Relaxed structures: InAlN2

One point defect at a time was put into InAlN2: N vacancy (site 1 of 8); Al-on-In antisite (site 2 of 4). The perfect cell has 48 atoms. Its lattice was held, and the atoms relaxed.

A neutral N vacancy (site 1 of 8) in InAlN2 (P3m1), 48-atom cell, relaxed in PBE (VASP):
{"group": "P31m", "cell": {"a": 5.792, "c": 21.916}, "sites": [["Al", "1a", 0, 0, 0.1307], ["Al", "2b", "1/3", "2/3", 0.1262], ["Al", "3c", 0, 0.6381, 0.2392], ["Al", "3c", 0, 0.6674, 0.4909], ["Al", "3c", 0, 0.6693, 0.0192], ["In", "1a", 0, 0, 0.3641], ["In", "1a", 0, 0, 0.6167], ["In", "1a", 0, 0, 0.8931], ["In", "2b", "1/3", "2/3", 0.3655], ["In", "2b", "1/3", "2/3", 0.6164], ["In", "2b", "1/3", "2/3", 0.8939], ["In", "3c", 0, 0.6663, 0.7549], ["N", "1a", 0, 0, 0.4639], ["N", "1a", 0, 0, 0.715], ["N", "1a", 0, 0, 0.9973], ["N", "2b", "1/3", "2/3", 0.2134], ["N", "2b", "1/3", "2/3", 0.4647], ["N", "2b", "1/3", "2/3", 0.7147], ["N", "2b", "1/3", "2/3", 0.9992], ["N", "3c", 0, 0.6659, 0.8548], ["N", "3c", 0, 0.6666, 0.3231], ["N", "3c", 0, 0.6671, 0.5757], ["N", "3c", 0, 0.6692, 0.1074]]}

A neutral Al-on-In antisite (site 2 of 4) in InAlN2 (P3m1), 48-atom cell, relaxed in PBE (VASP):
{"group": "P31m", "cell": {"a": 5.792, "c": 21.916}, "sites": [["Al", "1a", 0, 0, 0.1296], ["Al", "1a", 0, 0, 0.6138], ["Al", "2b", "1/3", "2/3", 0.1296], ["Al", "3c", 0, 0.6657, 0.242], ["Al", "3c", 0, 0.666, 0.017], ["Al", "3c", 0, 0.6726, 0.4951], ["In", "1a", 0, 0, 0.3667], ["In", "1a", 0, 0, 0.8917], ["In", "2b", "1/3", "2/3", 0.3689], ["In", "2b", "1/3", "2/3", 0.6157], ["In", "2b", "1/3", "2/3", 0.8892], ["In", "3c", 0, 0.6755, 0.7501], ["N", "1a", 0, 0, 0.2166], ["N", "1a", 0, 0, 0.4675], ["N", "1a", 0, 0, 0.7025], ["N", "1a", 0, 0, 0.9928], ["N", "2b", "1/3", "2/3", 0.2164], ["N", "2b", "1/3", "2/3", 0.4713], ["N", "2b", "1/3", "2/3", 0.7145], ["N", "2b", "1/3", "2/3", 0.9917], ["N", "3c", 0, 0.6646, 0.3283], ["N", "3c", 0, 0.6663, 0.104], ["N", "3c", 0, 0.67, 0.85], ["N", "3c", 0, 0.6967, 0.5817]]}
